Relaxed structures: Al2Te3

One point defect at a time was put into Al2Te3: Te vacancy (site 1 of 4); Te vacancy (site 3 of 4). The perfect cell has 30 atoms. Its lattice was held, and the atoms relaxed.

Al2Te3 (R3), relaxed in r2SCAN+D3(BJ) (VASP):
{"group": "R3", "cell": {"a": 7.232, "c": 20.874}, "sites": [["Al", "3a", 0, 0, 0.6456], ["Al", "9b", 0.0012, 0.3436, 0.843], ["Te", "3a", 0, 0, 0.1163], ["Te", "3a", 0, 0, 0.4514], ["Te", "3a", 0, 0, 0.7859], ["Te", "9b", 0.0031, 0.354, 0.6296]]}

Al2Te3 (R3), relaxed in rev-vdW-DF2 (VASP):
{"group": "R3", "cell": {"a": 7.25, "c": 20.924}, "sites": [["Al", "3a", 0, 0, 0.3549], ["Al", "9b", 0.0115, 0.3358, 0.4901], ["Te", "3a", 0, 0, 0.2145], ["Te", "3a", 0, 0, 0.5496], ["Te", "3a", 0, 0, 0.8859], ["Te", "9b", 0.0239, 0.3357, 0.7027]]}

A neutral Te vacancy (site 1 of 4) in Al2Te3 (R3), 30-atom cell, relaxed in r2SCAN+D3(BJ) (VASP):
29
Lattice="-7.2325 0 0 -3.6162 6.2635 0 0 0 -20.8742" pbc="T T T"
Al -7.136 4.159 -20.381
Te -4.807 0.099 -20.133
Te -1.158 1.944 -20.062
Te -4.582 4.182 -20.081
Al -4.655 0.012 -17.624
Al -4.679 4.149 -17.562
Al -8.303 2.101 -17.548
Te -3.483 2.065 -16.351
Te -7.094 4.202 -16.39
Te -10.655 6.259 -16.332
Te -8.363 2.11 -13.14
Te -4.63 4.093 -13.1
Al -6.87 0.017 -12.878
Al -5.143 0.007 -10.931
Al -1.35 2.109 -10.622
Al -5.031 4.285 -10.61
Te -7.495 4.309 -9.558
Te -3.866 2.064 -9.543
Te -0.196 0.049 -9.365
Al -3.734 2.04 -6.526
Te -8.409 2.095 -6.245
Te -5.029 4.239 -6.243
Te -8.587 6.087 -6.189
Al -4.903 0.035 -3.684
Al -1.275 2.026 -3.726
Al -4.814 4.175 -3.733
Te -3.656 2.092 -2.506
Te -7.261 4.154 -2.505
Te -3.676 6.253 -2.47

A neutral Te vacancy (site 1 of 4) in Al2Te3 (R3), 30-atom cell, relaxed in rev-vdW-DF2 (VASP):
29
Lattice="-7.2497 0 0 -3.6249 6.2784 0 0 0 -20.9237" pbc="T T T"
Al -7.148 4.163 -20.41
Te -4.833 0.114 -20.179
Te -1.166 1.918 -20.087
Te -4.561 4.191 -20.111
Al -4.645 0.017 -17.649
Al -8.327 2.115 -17.551
Al -4.686 4.139 -17.569
Te -7.107 4.218 -16.369
Te -3.489 2.06 -16.311
Te -10.661 6.272 -16.31
Te -8.414 2.144 -13.192
Te -4.687 4.089 -13.156
Al -6.89 0.018 -13.084
Al -5.164 0.001 -11.066
Al -1.346 2.118 -10.643
Al -5.046 4.312 -10.634
Te -3.884 2.062 -9.58
Te -7.527 4.346 -9.57
Te -0.158 0.055 -9.392
Al -3.745 2.038 -6.569
Te -8.405 2.091 -6.289
Te -5.056 4.265 -6.285
Te -8.62 6.073 -6.216
Al -4.821 4.19 -3.751
Al -4.918 0.039 -3.69
Al -1.275 2.025 -3.745
Te -3.66 2.103 -2.485
Te -7.276 4.162 -2.49
Te -3.688 6.269 -2.433

A neutral Te vacancy (site 3 of 4) in Al2Te3 (R3), 30-atom cell, relaxed in r2SCAN+D3(BJ) (VASP):
29
Lattice="-7.2325 0 0 -3.6162 6.2635 0 0 0 -20.8742" pbc="T T T"
Al -7.232 4.176 -20.462
Te -4.9 0.112 -20.095
Te -1.263 1.964 -20.095
Te -4.686 4.187 -20.095
Al -4.74 0.004 -17.589
Al -1.25 2.156 -17.589
Al -4.859 4.103 -17.589
Te 0 0 -16.412
Te -3.616 2.088 -16.316
Te -7.232 4.176 -16.347
Al 0 0 -13.522
Te -4.712 0.026 -13.016
Te -1.283 2.17 -13.016
Te -4.854 4.067 -13.016
Al -8.19 1.845 -10.525
Al -4.735 4.512 -10.525
Al -8.772 6.171 -10.525
Te -3.616 2.088 -9.465
Te -7.232 4.176 -9.362
Al -3.616 2.088 -6.656
Te -8.297 2.089 -6.26
Te -4.893 4.297 -6.26
Te -8.508 6.141 -6.26
Al -4.871 0.057 -3.751
Al -1.23 2.016 -3.751
Al -4.747 4.19 -3.751
Te 0 0 -2.478
Te -3.616 2.088 -2.536
Te -7.232 4.176 -2.545

A neutral Te vacancy (site 3 of 4) in Al2Te3 (R3), 30-atom cell, relaxed in rev-vdW-DF2 (VASP):
29
Lattice="-7.2497 0 0 -3.6249 6.2784 0 0 0 -20.9237" pbc="T T T"
Al -7.25 4.186 -20.5
Te -4.916 0.14 -20.163
Te -1.287 1.951 -20.163
Te -4.671 4.188 -20.163
Al -4.743 0.012 -17.63
Al -1.264 2.165 -17.63
Al -4.868 4.102 -17.63
Te 0 0 -16.449
Te -7.25 4.186 -16.356
Te -3.625 2.093 -16.3
Al 0 0 -13.557
Te -4.697 0.023 -13.046
Te -1.296 2.199 -13.046
Te -4.881 4.056 -13.046
Al -8.174 1.817 -10.531
Al -4.736 4.569 -10.531
Al -8.839 6.171 -10.531
Te -3.625 2.093 -9.502
Te -7.25 4.186 -9.333
Al -3.625 2.093 -6.704
Te -8.291 2.093 -6.31
Te -4.917 4.33 -6.31
Te -8.541 6.134 -6.31
Al -4.891 0.057 -3.773
Al -1.229 2.014 -3.773
Al -4.755 4.207 -3.773
Te -7.25 4.186 -2.551
Te -3.625 2.093 -2.527
Te 0 0 -2.448
